Relaxed structures from a DFT study of Cu on Si's site in Si (Fd-3m)

They can include metastable forms and reference structures, such as a clean host or a free molecule. Learned potentials proposed many of the starting structures, and made any amorphous part.

A periodic cell (CuSi53, charge -1), relaxed in DD-RSH-CAM:
54
Lattice="8.1665 -8.1665 0 8.1665 0 8.1665 0 -8.1665 8.1665" pbc="T T T"
Si 7.49 -6.147 2
Si 4.765 -3.4 2.042
Si 2.024 -0.671 1.999
Si 8.858 -10.201 3.377
Si 6.127 -7.474 3.379
Si 3.403 -4.763 3.409
Si 7.489 -8.842 4.733
Si 10.206 -6.127 4.734
Si 4.766 -6.132 4.758
Si 2.034 -3.401 4.758
Si 7.493 -3.402 4.761
Si 4.764 -0.673 4.76
Si 6.132 -10.201 6.11
Si 11.571 -10.21 6.12
Si 8.848 -7.486 6.112
Si 6.122 -4.762 6.121
Si 8.891 -12.94 6.155
Si 3.396 -7.441 6.152
Si 7.497 -11.563 7.466
Si 4.771 -8.835 7.465
Si 10.208 -8.845 7.475
Si 7.488 -6.125 7.474
Si 12.923 -6.129 7.468
Si 4.764 -3.402 7.482
Si 10.203 -3.409 7.468
Si 2.047 -6.127 7.564
Si 7.476 -0.683 7.576
Cu 8.852 -15.646 8.798
Si 6.125 -12.928 8.822
Si 11.584 -12.916 8.824
Si 3.405 -10.206 8.821
Si 8.849 -10.206 8.85
Si 14.272 -10.227 8.835
Si 6.127 -7.483 8.85
Si 8.846 -4.766 8.85
Si 11.566 -7.486 8.85
Si 10.222 -11.566 10.198
Si 12.926 -8.856 10.201
Si 7.493 -8.841 10.208
Si 4.767 -6.111 10.198
Si 10.204 -6.128 10.21
Si 7.477 -3.406 10.202
Si 11.562 -15.66 11.54
Si 8.84 -12.94 11.538
Si 14.304 -12.943 11.584
Si 6.128 -10.205 11.575
Si 11.556 -10.196 11.584
Si 8.847 -7.485 11.593
Si 12.932 -11.568 12.918
Si 10.209 -8.835 12.965
Si 7.497 -6.125 12.965
Si 14.305 -15.681 14.321
Si 11.564 -12.935 14.275
Si 8.82 -10.191 14.323
